Relaxed structures: Nb3WO8

A uniaxial stress strained Nb3WO8 along [010]. Positive strain is tensile. Indices refer to the conventional cell of the ordered crystal (P2/m). On the tetragonal axes of the simpler crystal in which Nb and W aren't told apart, [010] is of the type <001>. The atoms and the rest of the lattice relaxed, so that the only stress is the imposed one.

Nb3WO8 (P2/m), -1% uniaxial strain along [010], relaxed in PBEsol (VASP):
{"group": "P2/m", "cell": {"a": 4.955, "b": 2.789, "c": 9.928, "beta": 90.23}, "sites": [["Nb", "1c", 0, 0, 0.5], ["Nb", "2n", 0.4979, 0.5, 0.2501], ["O", "2m", 0.2814, 0, 0.1392], ["O", "2m", 0.2815, 0, 0.6448], ["O", "2n", 0.2124, 0.5, 0.8956], ["O", "2n", 0.2158, 0.5, 0.3923], ["W", "1a", 0, 0, 0]]}

Nb3WO8 (P2/m), -2% uniaxial strain along [010], relaxed in PBEsol (VASP):
{"group": "P2/m", "cell": {"a": 4.968, "b": 2.76, "c": 9.954, "beta": 90.24}, "sites": [["Nb", "1c", 0, 0, 0.5], ["Nb", "2n", 0.4978, 0.5, 0.2502], ["O", "2m", 0.2804, 0, 0.1389], ["O", "2m", 0.2807, 0, 0.6444], ["O", "2n", 0.2133, 0.5, 0.8953], ["O", "2n", 0.2166, 0.5, 0.392], ["W", "1a", 0, 0, 0]]}

Nb3WO8 (P2/m), -3% uniaxial strain along [010], relaxed in PBEsol (VASP):
{"group": "P2/m", "cell": {"a": 4.98, "b": 2.732, "c": 9.978, "beta": 90.25}, "sites": [["Nb", "1c", 0, 0, 0.5], ["Nb", "2n", 0.4976, 0.5, 0.2502], ["O", "2m", 0.2795, 0, 0.1386], ["O", "2m", 0.28, 0, 0.644], ["O", "2n", 0.2141, 0.5, 0.8949], ["O", "2n", 0.2172, 0.5, 0.3917], ["W", "1a", 0, 0, 0]]}

Nb3WO8 (P2/m), -3% uniaxial strain along [010], other dimensions held, relaxed in PBEsol (VASP):
{"group": "P2/m", "cell": {"a": 4.943, "b": 2.732, "c": 9.898, "beta": 90.23}, "sites": [["Nb", "1c", 0, 0, 0.5], ["Nb", "2n", 0.4982, 0.5, 0.2502], ["O", "2m", 0.2772, 0, 0.6452], ["O", "2m", 0.2791, 0, 0.1393], ["O", "2n", 0.2153, 0.5, 0.8953], ["O", "2n", 0.2198, 0.5, 0.3929], ["W", "1a", 0, 0, 0]]}
